Computed properties of ZnC4H4Se3S (P1)

ZnC4H4Se3S was derived from ZnC4H4O4 (C2) by replacing O by S, then replacing 75% of the S by Se in an ordered pattern.

The geometry is from r2SCAN (our DFT code, 500 eV cutoff). Single-point runs followed with the hybrid HSE06 (VASP). Values from PBEsol (our DFT code) follow a separate relaxation.

Computing times, on virtual CPUs of a shared Intel Xeon server
Method | k-points | One run
r2SCAN (our DFT code) | 5×5×4 | 4.2 min on 2 CPUs
PBEsol (our DFT code) | 5×5×4 | 4 min on 1 CPU
MGGAC (VASP) | 5×5×4 | not given
HSE06 (VASP) | 3×3×2 | not given
DD-PBE0 (our DFT code) | 3×3×2 | 4.2 min on 1 CPU
One run is the wall time to compute the 13-atom cell from scratch, at fixed geometry with those k-points, plus any analysis of its bands, orbitals and charges, which differs between methods. One run of DD-PBE0 (our DFT code) leaves out the run for its permittivity.

The formation energy's elemental references include diamond-cubic C and the S8 molecule.

Property | Method and value
Band gap (eV) | r2SCAN gives 2.18, HSE06 gives 2.80, PBEsol gives 1.80
Formation energy (eV/atom) | r2SCAN gives −0.006, PBEsol gives 0.048
Volume per atom (Å³) | r2SCAN gives 18.29, PBEsol gives 17.75
Mean static permittivity | r2SCAN gives 4.9, PBEsol gives 5.3

In r2SCAN the gap is nearly direct; the valence edge is mainly Se p; the conduction edge is mainly C p and Se p. The hybrid DD-PBE0 in our DFT code disagrees on the band gap, giving 3.53 eV.

At 0 K, r2SCAN finds no imaginary vibration at the zone centre.

The crystal is triclinic (P1). Its primitive cell in fractional coordinates:
a, b, c = 5.971, 6.092, 7.803 Å; α, β, γ = 114.26°, 112.92°, 77.4°
H 0.7094 0.4851 0.6666
H 0.5239 0.3069 0.3225
H 0.6581 0.7207 0.5804
H 0.2933 0.3417 0.4182
C 0.565 0.6018 0.6002
C 0.4049 0.4429 0.3979
C 0.4512 0.7541 0.757
C 0.2411 0.5584 0.2511
Se 0.2928 0.8672 0.2995
Se 0.1384 0.6943 0.7073
Se 0.0083 0.3829 0.0287
S 0.6133 0.9579 0.9684
Zn 0.0293 0.9571 0.0021